Relaxed structures: Ga5N2P3

In Ga5N2P3, every P atom was replaced by As or Sb. Each began in the structure of Ga5N2P3, and the atoms and the lattice relaxed within its symmetry.

Ga5N2P3 (R3m), relaxed in PBEsol (VASP):
{"group": "R3m", "cell": {"a": 3.588, "c": 44.207}, "sites": [["Ga", "3a", 0, 0, 0.1995], ["Ga", "3a", 0, 0, 0.4031], ["Ga", "3a", 0, 0, 0.5891], ["Ga", "3a", 0, 0, 0.8102], ["Ga", "3a", 0, 0, 0.9962], ["N", "3a", 0, 0, 0.1557], ["N", "3a", 0, 0, 0.545], ["P", "3a", 0, 0, 0.3504], ["P", "3a", 0, 0, 0.7571], ["P", "3a", 0, 0, 0.9437]]}

Ga5N2As3 (R3m), relaxed in r2SCAN (VASP):
{"group": "R3m", "cell": {"a": 3.698, "c": 45.536}, "sites": [["As", "3a", 0, 0, 0.3505], ["As", "3a", 0, 0, 0.7584], ["As", "3a", 0, 0, 0.9425], ["Ga", "3a", 0, 0, 0.1992], ["Ga", "3a", 0, 0, 0.4038], ["Ga", "3a", 0, 0, 0.5869], ["Ga", "3a", 0, 0, 0.8122], ["Ga", "3a", 0, 0, 0.9955], ["N", "3a", 0, 0, 0.1568], ["N", "3a", 0, 0, 0.5442]]}

Ga5N2As3 (R3m), relaxed in PBEsol (VASP):
{"group": "R3m", "cell": {"a": 3.685, "c": 45.627}, "sites": [["As", "3a", 0, 0, 0.3506], ["As", "3a", 0, 0, 0.7587], ["As", "3a", 0, 0, 0.9425], ["Ga", "3a", 0, 0, 0.1992], ["Ga", "3a", 0, 0, 0.4038], ["Ga", "3a", 0, 0, 0.5864], ["Ga", "3a", 0, 0, 0.8125], ["Ga", "3a", 0, 0, 0.9952], ["N", "3a", 0, 0, 0.1569], ["N", "3a", 0, 0, 0.5441]]}

Ga5N2Sb3 (R3m), unstable to distortion according to a learned potential, relaxed in PBEsol (VASP):
{"group": "R3m", "cell": {"a": 3.877, "c": 48.836}, "sites": [["Ga", "3a", 0, 0, 0.0066], ["Ga", "3a", 0, 0, 0.1825], ["Ga", "3a", 0, 0, 0.4189], ["Ga", "3a", 0, 0, 0.5956], ["Ga", "3a", 0, 0, 0.8014], ["N", "3a", 0, 0, 0.4577], ["N", "3a", 0, 0, 0.8408], ["Sb", "3a", 0, 0, 0.0596], ["Sb", "3a", 0, 0, 0.2379], ["Sb", "3a", 0, 0, 0.649]]}

Ga5N2As3 (R3m), held on the lattice of Ga5N2P3, relaxed in r2SCAN (VASP):
{"group": "R3m", "cell": {"a": 3.601, "c": 44.203}, "sites": [["As", "3a", 0, 0, 0.0574], ["As", "3a", 0, 0, 0.2411], ["As", "3a", 0, 0, 0.6492], ["Ga", "3a", 0, 0, 0.0046], ["Ga", "3a", 0, 0, 0.1875], ["Ga", "3a", 0, 0, 0.4133], ["Ga", "3a", 0, 0, 0.5962], ["Ga", "3a", 0, 0, 0.8005], ["N", "3a", 0, 0, 0.4566], ["N", "3a", 0, 0, 0.8437]]}

Ga5N2As3 (R3m), held on the lattice of Ga5N2P3, relaxed in PBEsol (VASP):
{"group": "R3m", "cell": {"a": 3.589, "c": 44.187}, "sites": [["As", "3a", 0, 0, 0.0574], ["As", "3a", 0, 0, 0.2407], ["As", "3a", 0, 0, 0.649], ["Ga", "3a", 0, 0, 0.0049], ["Ga", "3a", 0, 0, 0.1871], ["Ga", "3a", 0, 0, 0.4138], ["Ga", "3a", 0, 0, 0.5962], ["Ga", "3a", 0, 0, 0.8005], ["N", "3a", 0, 0, 0.4568], ["N", "3a", 0, 0, 0.8436]]}
